Crystal record: Sr2Pd2Ga (Fdd2)

The starting structure is a calculated one, made by putting other elements into a structure from the Materials Project or the Crystallography Open Database and relaxing it with the learned potential PET-OMat.

How was it computed?
Structure relaxed by r2SCAN in our DFT code. Relaxed separately: the hybrid HSE06 (our DFT code), PBEsol (our DFT code) and the machine-learned potential SevenNet-0.

Computing times, on virtual CPUs of a shared AMD EPYC server
Method | k-points | One run
r2SCAN (our DFT code) | 7×7×7 | 3.6 min on 1 CPU
r2SCAN (VASP) | 7×7×7 | not given
PBEsol (our DFT code) | 7×7×7 | 1.9 min on 1 CPU
r2SCAN+rVV10 (our DFT code) | 7×7×7 | 2.2 min on 1 CPU
HSE06 (our DFT code) | 7×7×7 | 85 s on 16 CPUs
SevenNet-0 | n/a | under 1 s on 1 CPU
One run is the wall time to compute the 10-atom cell from scratch, at fixed geometry with those k-points, plus any analysis of its bands, orbitals and charges, which differs between methods.

HSE06 tends to make a metal's bands too wide and its moments too large, so a GGA is often nearer to measurement. The density of states is a broadened average over interpolated bands, and can be 20% or more from the value at the Fermi level itself.

Where are the atoms?
data_Sr2Pd2Ga
_symmetry_space_group_name_H-M 'Fdd2'
_symmetry_Int_Tables_number 43
_cell_length_a 10.298
_cell_length_b 15.849
_cell_length_c 5.949
_cell_angle_alpha 90
_cell_angle_beta 90
_cell_angle_gamma 90
loop_
_atom_site_label
_atom_site_fract_x
_atom_site_fract_y
_atom_site_fract_z
Ga1 0 0 0.2769
Sr1 0.082 0.2009 0.0007
Pd1 0.0887 0.1282 0.4955

What is known of its stability?
At 0 K, PBEsol finds no imaginary vibration at the zone centre.

What does the calculation predict?
Property | r2SCAN | HSE06 | PBEsol | SevenNet-0
Formation energy (eV/atom) | −0.716 | −0.777 | −0.670 | −0.704
Volume per atom (Å³) | 24.27 | 24.71 | 23.54 | 24.73
Bulk modulus (GPa) | n/a | n/a | 56 | 44
Density of states at E_F (states/eV per atom) | 0.51 | 0.44 | 0.53 | n/a
Shear modulus (GPa) | n/a | n/a | 25 | 14
Debye temperature from elasticity (K) | n/a | n/a | 228 | 176
Highest phonon at Γ (cm⁻¹) | n/a | n/a | 222 | 203

It has no band gap in r2SCAN. It has none in HSE06 either.